Relaxed structures: U2Ir2Sn

One point defect at a time was put into U2Ir2Sn: Sn vacancy; U vacancy. The perfect cell has 30 atoms. In each cell the atoms and the lattice relaxed.

U2Ir2Sn (P4/mbm), spin-polarized, relaxed in PBEsol:
{"group": "P4/mbm", "cell": {"a": 7.579, "c": 3.49}, "sites": [["Ir", "4h", 0.1345, 0.3655, 0.5], ["Sn", "2b", 0, 0, 0.5], ["U", "4g", 0.1685, 0.6685, 0]]}

U2Ir2Sn (P4/mbm), spin-polarized, relaxed in r2SCAN (doubtful):
{"group": "P4/mbm", "cell": {"a": 7.649, "c": 3.627}, "sites": [["Ir", "4h", 0.1366, 0.3634, 0.5], ["Sn", "2b", 0, 0, 0.5], ["U", "4g", 0.1693, 0.6693, 0]]}

A neutral Sn vacancy in U2Ir2Sn (P4/mbm), 30-atom cell, spin-polarized, relaxed in PBEsol:
{"group": "P4/m", "cell": {"a": 7.564, "c": 10.399}, "sites": [["Ir", "4j", 0.1365, 0.3678, 0], ["Ir", "8l", 0.1339, 0.366, 0.332], ["Sn", "1c", 0.5, 0.5, 0], ["Sn", "2g", 0, 0, 0.3268], ["Sn", "2h", 0.5, 0.5, 0.3292], ["U", "4k", 0.1682, 0.6696, 0.5], ["U", "8l", 0.1645, 0.6746, 0.1636]]}

A neutral Sn vacancy in U2Ir2Sn (P4/mbm), 30-atom cell, spin-polarized, relaxed in r2SCAN (doubtful):
{"group": "P4/m", "cell": {"a": 7.637, "c": 10.818}, "sites": [["Ir", "4j", 0.1411, 0.3686, 0], ["Ir", "8l", 0.1361, 0.364, 0.3316], ["Sn", "1c", 0.5, 0.5, 0], ["Sn", "2g", 0, 0, 0.3291], ["Sn", "2h", 0.5, 0.5, 0.33], ["U", "4k", 0.1688, 0.6687, 0.5], ["U", "8l", 0.1651, 0.6744, 0.1641]]}

A neutral U vacancy in U2Ir2Sn (P4/mbm), 30-atom cell, spin-polarized, relaxed in PBEsol:
{"group": "Amm2", "cell": {"a": 10.465, "b": 10.562, "c": 10.684}, "sites": [["Ir", "2b", 0.5, 0, 0.1342], ["Ir", "2b", 0.5, 0, 0.865], ["Ir", "4c", 0.1613, 0, 0.1401], ["Ir", "4c", 0.164, 0, 0.873], ["Ir", "4e", 0.5, 0.1351, 0.5009], ["Ir", "8f", 0.1707, 0.1361, 0.4957], ["Sn", "4e", 0.5, 0.2499, 0.7494], ["Sn", "8f", 0.1546, 0.2393, 0.7459], ["U", "2a", 0, 0, 0.3415], ["U", "4c", 0.3293, 0, 0.6705], ["U", "4c", 0.3305, 0, 0.3313], ["U", "4d", 0, 0.1701, 0.9996], ["U", "8f", 0.3308, 0.167, 0.9988]]}

A neutral U vacancy in U2Ir2Sn (P4/mbm), 30-atom cell, spin-polarized, relaxed in r2SCAN (doubtful):
{"group": "Amm2", "cell": {"a": 10.83, "b": 10.641, "c": 10.807}, "sites": [["Ir", "2b", 0.5, 0, 0.135], ["Ir", "2b", 0.5, 0, 0.8594], ["Ir", "4c", 0.1603, 0, 0.1426], ["Ir", "4c", 0.1605, 0, 0.8674], ["Ir", "4e", 0.5, 0.1373, 0.5], ["Ir", "8f", 0.1705, 0.1391, 0.4986], ["Sn", "4e", 0.5, 0.2496, 0.7485], ["Sn", "8f", 0.1533, 0.2417, 0.7476], ["U", "2a", 0, 0, 0.344], ["U", "4c", 0.3269, 0, 0.6703], ["U", "4c", 0.3313, 0, 0.3301], ["U", "4d", 0, 0.1689, 0.0002], ["U", "8f", 0.3315, 0.1663, 0.9976]]}
